Relaxed structures: InGa2As3

Films of InGa2As3 with (11-20) faces were cut to different thicknesses. Each has the bulk's composition, and bare surfaces. Indices refer to the conventional cell of the ordered crystal (P3m1). On the cubic axes of the simpler crystal in which Ga and In aren't told apart, (11-20) is of the type {110}. The in-plane lattice was held at the bulk's, and all atoms relaxed.

The (11-20) surface of InGa2As3 (P3m1), 8.4 Å film, relaxed in PBE (GPAW):
24
Lattice="10.2494 0 0 0 7.2318 0 0 0 19.2636" pbc="T T F"
As 1.018 1.15 6.051
As 7.516 3.628 6.322
As 4.254 6.022 6.347
In 10.104 3.37 6.882
Ga 3.297 0.99 7.015
Ga 6.604 5.812 7.081
In 0.11 0.125 8.361
Ga 6.859 2.546 8.49
Ga 3.543 4.938 8.498
As 1.044 4.902 8.65
As 7.683 0.145 8.66
As 4.34 2.53 8.659
As 1.044 1.287 10.614
As 7.683 3.761 10.604
As 4.34 6.146 10.604
Ga 3.543 1.322 10.765
Ga 6.859 6.162 10.774
In 0.11 3.741 10.903
Ga 6.604 2.196 12.182
Ga 3.297 4.606 12.249
In 10.104 6.986 12.382
As 7.516 0.012 12.942
As 4.254 2.406 12.916
As 1.018 4.766 13.213
